Relaxed structures: GaAl3O6

Biaxial strain was applied to GaAl3O6 in the (0001) plane. Positive strain is tensile. Indices refer to the conventional cell of the ordered crystal (R-3). The atoms and the rest of the lattice relaxed, so that the only stress is the imposed one.

GaAl3O6 (R-3), -1% biaxial strain in the (0001) plane, relaxed in PBE (ABINIT):
{"group": "R-3", "cell": {"a": 4.879, "c": 13.744}, "sites": [["Al", "3b", 0, 0, 0.5], ["Al", "6c", 0, 0, 0.3086], ["Ga", "3a", 0, 0, 0], ["O", "18f", 0.0007, 0.6984, 0.409]]}

GaAl3O6 (R-3), -1% biaxial strain in the (0001) plane, relaxed in LDA (SIESTA):
{"group": "R-3", "cell": {"a": 4.805, "c": 13.465}, "sites": [["Al", "3b", 0, 0, 0.5], ["Al", "6c", 0, 0, 0.3071], ["Ga", "3a", 0, 0, 0], ["O", "18f", 0.0008, 0.3027, 0.5902]]}

GaAl3O6 (R-3), +1% biaxial strain in the (0001) plane, relaxed in PBE (ABINIT):
{"group": "R-3", "cell": {"a": 4.977, "c": 13.625}, "sites": [["Al", "3b", 0, 0, 0.5], ["Al", "6c", 0, 0, 0.3072], ["Ga", "3a", 0, 0, 0], ["O", "18f", 0.0009, 0.3011, 0.4087]]}

GaAl3O6 (R-3), +1% biaxial strain in the (0001) plane, relaxed in LDA (SIESTA):
{"group": "R-3", "cell": {"a": 4.902, "c": 13.332}, "sites": [["Al", "3b", 0, 0, 0.5], ["Al", "6c", 0, 0, 0.3054], ["Ga", "3a", 0, 0, 0], ["O", "18f", 0.0009, 0.3014, 0.5906]]}

GaAl3O6 (R-3), +2% biaxial strain in the (0001) plane, relaxed in PBE (ABINIT):
{"group": "R-3", "cell": {"a": 5.027, "c": 13.57}, "sites": [["Al", "3b", 0, 0, 0.5], ["Al", "6c", 0, 0, 0.3066], ["Ga", "3a", 0, 0, 0], ["O", "18f", 0.001, 0.7006, 0.4085]]}

GaAl3O6 (R-3), +2% biaxial strain in the (0001) plane, relaxed in LDA (SIESTA):
{"group": "R-3", "cell": {"a": 4.951, "c": 13.269}, "sites": [["Al", "3b", 0, 0, 0.5], ["Al", "6c", 0, 0, 0.3046], ["Ga", "3a", 0, 0, 0], ["O", "18f", 0.001, 0.3008, 0.5907]]}

GaAl3O6 (R-3), +2% biaxial strain in the (0001) plane, other dimensions held, relaxed in PBE (ABINIT):
{"group": "R-3", "cell": {"a": 5.027, "c": 13.685}, "sites": [["Al", "3b", 0, 0, 0.5], ["Al", "6c", 0, 0, 0.3073], ["Ga", "3a", 0, 0, 0], ["O", "18f", 0.0013, 0.7009, 0.4082]]}

GaAl3O6 (R-3), +2% biaxial strain in the (0001) plane, other dimensions held, relaxed in LDA (SIESTA):
{"group": "R-3", "cell": {"a": 4.951, "c": 13.398}, "sites": [["Al", "3b", 0, 0, 0.5], ["Al", "6c", 0, 0, 0.3055], ["Ga", "3a", 0, 0, 0], ["O", "18f", 0.0006, 0.3004, 0.5911]]}
